Relaxed structures: BiTeCl

The amount of Sb in strained BiTeCl was varied, by putting it in place of one Te atom in cells of 24 and 12 atoms. In each cell the atoms and the lattice normal to the strained plane relaxed.

BiTeCl (P63mc), under +4.5% of biaxial strain in the (0001) plane (on the ordered crystal's own axes), relaxed in PBE+D3(BJ) (Quantum ESPRESSO):
{"group": "P6_3mc", "cell": {"a": 4.435, "c": 11.642}, "sites": [["Bi", "2b", "1/3", "2/3", 0.8638], ["Cl", "2a", 0, 0, 0.4974], ["Te", "2b", "1/3", "2/3", 0.2207]]}

Sb substituting for Te in BiTeCl (P63mc), under +4.5% of biaxial strain in the (0001) plane (on the ordered crystal's own axes), 12.5% Sb, spin-polarized, relaxed in PBE+D3(BJ) (Quantum ESPRESSO) (doubtful):
{"group": "P3m1", "cell": {"a": 8.869, "c": 11.469}, "sites": [["Bi", "1a", 0, 0, 0.3631], ["Bi", "1b", "1/3", "2/3", 0.8664], ["Bi", "3d", 0.3339, 0.167, 0.8584], ["Bi", "3d", 0.5, 0.0001, 0.3645], ["Cl", "1c", "2/3", "1/3", 0.0088], ["Cl", "1c", "2/3", "1/3", 0.4982], ["Cl", "3d", 0.1657, 0.3313, 0.5011], ["Cl", "3d", 0.1696, 0.3392, 0.9994], ["Sb", "1a", 0, 0, 0.7172], ["Te", "1b", "1/3", "2/3", 0.22], ["Te", "3d", 0.334, 0.167, 0.2187], ["Te", "3d", 0.5001, 0.0001, 0.7183]]}

Sb substituting for Te in BiTeCl (P63mc), under +4.5% of biaxial strain in the (0001) plane (on the ordered crystal's own axes), 25% Sb, spin-polarized, relaxed in PBE+D3(BJ) (Quantum ESPRESSO):
12
Lattice="2.2173 -3.8405 0 2.2173 3.8405 0 0 0 23.027" pbc="T T T"
Cl 0 0 0.019
Te 2.217 1.28 2.556
Bi 2.217 -1.28 4.222
Cl 0 0 5.792
Sb 2.217 -1.28 8.296
Bi 2.217 1.28 9.805
Cl 0 0 11.568
Te 2.217 1.28 14
Bi 2.217 -1.28 15.659
Cl 0 0 17.266
Te 2.217 -1.28 19.788
Bi 2.217 1.28 21.449
